Relaxed structures from a DFT study of interstitial Cl in Ge (Fd-3m)

They can include metastable forms and reference structures, such as a clean host or a free molecule. Learned potentials proposed many of the starting structures, and made any amorphous part.

A periodic cell (ClGe54, charge -1), relaxed in HSE06:
55
Lattice="8.5147 -8.5147 0 8.5147 0 8.5147 0 -8.5147 8.5147" pbc="T T T"
Ge 7.758 -6.226 1.962
Ge 4.879 -3.56 2.185
Ge 1.984 -0.777 2.241
Ge 6.474 -7.736 3.35
Ge 9.193 -10.736 3.628
Ge 3.476 -4.993 3.646
Ge 7.782 -9.206 4.829
Ge 5.057 -6.478 4.861
Ge 10.595 -6.348 4.928
Ge 7.762 -3.517 4.925
Ge 4.916 -0.675 4.982
Ge 1.965 -3.658 5.105
Ge 4.287 -8.575 5.931
Ge 6.049 -10.333 6.125
Ge 11.975 -10.643 6.347
Ge 9.157 -7.795 6.323
Cl 2.3 -6.674 6.334
Ge 6.361 -4.991 6.343
Ge 9.053 -13.351 6.792
Ge 7.442 -11.699 7.601
Ge 4.939 -3.535 7.726
Ge 7.791 -0.685 7.729
Ge 10.585 -9.186 7.762
Ge 7.772 -6.379 7.786
Ge 13.442 -6.331 7.756
Ge 10.625 -3.527 7.782
Ge 4.378 -8.65 8.301
Ge 2.649 -6.923 8.536
Ge 6.297 -13.307 9.121
Ge 9.037 -10.55 9.121
Ge 14.889 -10.634 9.17
Ge 12.029 -7.771 9.177
Ge 9.208 -4.96 9.221
Ge 9.104 -16.372 9.315
Ge 12.088 -13.369 9.289
Ge 3.433 -10.647 9.326
Ge 6.369 -7.697 9.326
Ge 10.462 -12.03 10.466
Ge 13.46 -9.205 10.568
Ge 10.628 -6.379 10.64
Ge 7.778 -3.538 10.618
Ge 7.793 -9.149 10.699
Ge 4.991 -6.263 10.742
Ge 11.984 -10.747 11.845
Ge 12.016 -16.298 12.047
Ge 9.177 -13.447 12.012
Ge 14.959 -13.473 12.125
Ge 6.323 -10.598 12.058
Ge 9.235 -7.745 12.149
Ge 13.446 -12.051 13.331
Ge 10.715 -9.34 13.356
Ge 7.886 -6.237 13.599
Ge 12.042 -13.424 14.834
Ge 14.889 -16.248 14.858
Ge 9.235 -10.629 14.857

A periodic cell (ClGe54, net moment 1 μB), relaxed in HSE06:
55
Lattice="8.5147 -8.5147 0 8.5147 0 8.5147 0 -8.5147 8.5147" pbc="T T T"
Ge 4.801 -3.358 2.123
Ge 2.134 -0.695 2.262
Ge 7.188 -5.712 2.694
Ge 9.21 -10.684 3.596
Ge 6.409 -7.825 3.584
Ge 3.552 -4.94 3.551
Ge 4.998 -6.379 4.92
Ge 7.822 -3.575 4.893
Ge 7.832 -9.223 4.983
Ge 10.693 -6.386 4.975
Ge 2.133 -3.564 5.004
Ge 5.016 -0.689 4.994
Ge 3.643 -7.805 6.289
Ge 9.237 -13.508 6.431
Ge 6.412 -10.634 6.392
Ge 12.082 -10.627 6.393
Ge 9.261 -7.8 6.396
Ge 6.413 -4.964 6.359
Ge 2.299 -6.405 7.696
Ge 7.862 -0.86 7.674
Ge 7.808 -12.041 7.807
Ge 4.99 -9.201 7.777
Ge 10.671 -9.215 7.816
Ge 7.826 -6.376 7.783
Ge 13.489 -6.363 7.802
Ge 5 -3.542 7.778
Ge 10.646 -3.549 7.773
Ge 1.133 -8.2 8.876
Cl 8.036 -15.185 9.247
Ge 12.102 -13.482 9.218
Ge 6.13 -13.208 9.168
Ge 9.237 -10.634 9.229
Ge 14.942 -10.643 9.221
Ge 3.45 -10.526 9.178
Ge 6.41 -7.794 9.211
Ge 12.088 -7.784 9.235
Ge 9.242 -4.962 9.216
Ge 10.667 -12.063 10.62
Ge 7.814 -9.211 10.629
Ge 13.531 -9.201 10.626
Ge 5.007 -6.374 10.632
Ge 10.661 -6.365 10.634
Ge 7.821 -3.56 10.636
Ge 12.103 -10.639 12.033
Ge 12.137 -16.287 12.101
Ge 9.308 -13.483 12.083
Ge 14.923 -13.477 12.088
Ge 6.389 -10.622 12.056
Ge 9.245 -7.799 12.051
Ge 10.674 -9.229 13.437
Ge 13.499 -12.05 13.481
Ge 7.838 -6.389 13.482
Ge 9.249 -10.731 14.782
Ge 14.957 -16.307 14.939
Ge 12.087 -13.48 14.907

A periodic cell (ClGe54, charge +1), relaxed in DD-RSH-CAM:
55
Lattice="8.5147 -8.5147 0 8.5147 0 8.5147 0 -8.5147 8.5147" pbc="T T T"
Ge 4.764 -3.314 2.168
Ge 2.116 -0.676 2.314
Ge 7.366 -5.909 2.543
Ge 9.187 -10.691 3.608
Ge 6.365 -7.853 3.572
Ge 3.52 -4.928 3.555
Ge 4.998 -6.348 4.905
Ge 7.789 -3.554 4.897
Ge 7.824 -9.212 4.995
Ge 10.659 -6.373 4.996
Ge 2.113 -3.564 5.026
Ge 5.009 -0.66 5.022
Ge 3.673 -7.821 6.262
Ge 9.24 -13.527 6.448
Ge 6.409 -10.656 6.403
Ge 12.075 -10.623 6.387
Ge 9.236 -7.787 6.409
Ge 6.402 -4.956 6.37
Ge 2.34 -6.415 7.678
Ge 7.863 -0.893 7.665
Ge 7.816 -12.062 7.84
Ge 5.003 -9.204 7.777
Ge 10.661 -9.211 7.801
Ge 7.812 -6.364 7.794
Ge 13.507 -6.365 7.844
Ge 10.648 -3.555 7.779
Ge 4.986 -3.533 7.778
Ge 1.203 -8.273 8.833
Cl 8.087 -15.195 9.088
Ge 12.11 -13.491 9.22
Ge 14.94 -10.652 9.222
Ge 9.225 -10.608 9.223
Ge 3.425 -10.494 9.172
Ge 6.405 -7.789 9.219
Ge 12.056 -7.774 9.227
Ge 9.235 -4.956 9.221
Ge 6.133 -13.198 9.27
Ge 10.671 -12.04 10.579
Ge 7.814 -9.197 10.638
Ge 13.494 -9.211 10.585
Ge 5.014 -6.367 10.641
Ge 10.644 -6.363 10.64
Ge 7.811 -3.564 10.64
Ge 12.103 -10.649 12.034
Ge 12.132 -16.252 12.119
Ge 14.93 -13.481 12.1
Ge 9.311 -13.425 12.079
Ge 6.374 -10.58 12.069
Ge 9.246 -7.798 12.062
Ge 10.68 -9.231 13.431
Ge 13.501 -12.055 13.477
Ge 7.842 -6.391 13.489
Ge 9.269 -10.747 14.767
Ge 12.102 -13.475 14.92
Ge 14.972 -16.301 14.96

A periodic cell (ClGe54, charge -1), relaxed in DD-RSH-CAM:
55
Lattice="8.5147 -8.5147 0 8.5147 0 8.5147 0 -8.5147 8.5147" pbc="T T T"
Ge 7.765 -6.221 1.955
Ge 4.871 -3.556 2.192
Ge 1.984 -0.782 2.242
Ge 6.476 -7.732 3.343
Ge 9.187 -10.742 3.633
Ge 3.474 -5.002 3.649
Ge 7.781 -9.199 4.83
Ge 5.061 -6.476 4.864
Ge 10.595 -6.35 4.922
Ge 7.763 -3.519 4.931
Ge 4.916 -0.674 4.969
Ge 1.968 -3.662 5.111
Ge 4.286 -8.574 5.928
Ge 6.048 -10.332 6.13
Ge 11.978 -10.636 6.345
Ge 9.163 -7.795 6.322
Cl 2.304 -6.674 6.329
Ge 6.36 -4.991 6.348
Ge 9.058 -13.356 6.809
Ge 7.439 -11.693 7.611
Ge 4.941 -3.529 7.723
Ge 7.785 -0.686 7.726
Ge 10.585 -9.186 7.765
Ge 7.777 -6.38 7.78
Ge 13.442 -6.33 7.759
Ge 10.627 -3.532 7.776
Ge 4.383 -8.655 8.304
Ge 2.649 -6.923 8.529
Ge 6.292 -13.304 9.13
Ge 9.034 -10.541 9.132
Ge 14.887 -10.632 9.171
Ge 12.029 -7.771 9.178
Ge 9.208 -4.959 9.213
Ge 9.101 -16.378 9.31
Ge 12.094 -13.366 9.283
Ge 3.429 -10.653 9.321
Ge 6.373 -7.693 9.32
Ge 10.457 -12.036 10.458
Ge 13.458 -9.205 10.569
Ge 10.625 -6.376 10.634
Ge 7.777 -3.54 10.612
Ge 7.788 -9.137 10.707
Ge 4.995 -6.263 10.742
Ge 11.98 -10.748 11.838
Ge 12.015 -16.297 12.039
Ge 9.176 -13.444 12.015
Ge 14.964 -13.47 12.131
Ge 6.328 -10.603 12.057
Ge 9.245 -7.744 12.153
Ge 13.44 -12.051 13.332
Ge 10.713 -9.343 13.36
Ge 7.891 -6.241 13.606
Ge 12.041 -13.431 14.832
Ge 14.882 -16.252 14.857
Ge 9.234 -10.629 14.861

A periodic cell (ClGe54, net moment 1 μB), relaxed in DD-RSH-CAM:
55
Lattice="8.5147 -8.5147 0 8.5147 0 8.5147 0 -8.5147 8.5147" pbc="T T T"
Ge 4.784 -3.346 2.125
Ge 2.121 -0.68 2.279
Ge 7.156 -5.674 2.711
Ge 9.211 -10.696 3.599
Ge 6.425 -7.827 3.569
Ge 3.558 -4.946 3.557
Ge 5.008 -6.387 4.922
Ge 7.83 -3.596 4.886
Ge 7.84 -9.221 4.978
Ge 10.697 -6.393 4.974
Ge 2.134 -3.575 5.011
Ge 5.029 -0.692 4.997
Ge 3.639 -7.804 6.295
Ge 9.237 -13.519 6.437
Ge 6.412 -10.632 6.387
Ge 12.087 -10.633 6.388
Ge 9.264 -7.802 6.396
Ge 6.414 -4.967 6.366
Ge 2.297 -6.402 7.71
Ge 7.861 -0.862 7.678
Ge 7.813 -12.044 7.804
Ge 4.991 -9.202 7.78
Ge 10.674 -9.223 7.812
Ge 7.83 -6.377 7.785
Ge 13.486 -6.371 7.79
Ge 5.003 -3.542 7.781
Ge 10.647 -3.546 7.774
Ge 1.112 -8.184 8.89
Ge 6.111 -13.198 9.15
Cl 8.004 -15.179 9.233
Ge 12.106 -13.479 9.223
Ge 9.233 -10.632 9.229
Ge 14.94 -10.643 9.223
Ge 3.431 -10.504 9.18
Ge 6.414 -7.797 9.213
Ge 12.084 -7.782 9.231
Ge 9.246 -4.964 9.216
Ge 10.67 -12.056 10.616
Ge 7.812 -9.214 10.637
Ge 13.531 -9.195 10.618
Ge 5.014 -6.373 10.631
Ge 10.662 -6.365 10.639
Ge 7.823 -3.561 10.631
Ge 12.105 -10.631 12.031
Ge 12.151 -16.286 12.105
Ge 9.32 -13.504 12.059
Ge 14.928 -13.476 12.086
Ge 6.394 -10.636 12.061
Ge 9.249 -7.803 12.053
Ge 10.676 -9.229 13.443
Ge 13.501 -12.046 13.473
Ge 7.841 -6.391 13.477
Ge 9.248 -10.736 14.78
Ge 14.966 -16.309 14.94
Ge 12.088 -13.474 14.899
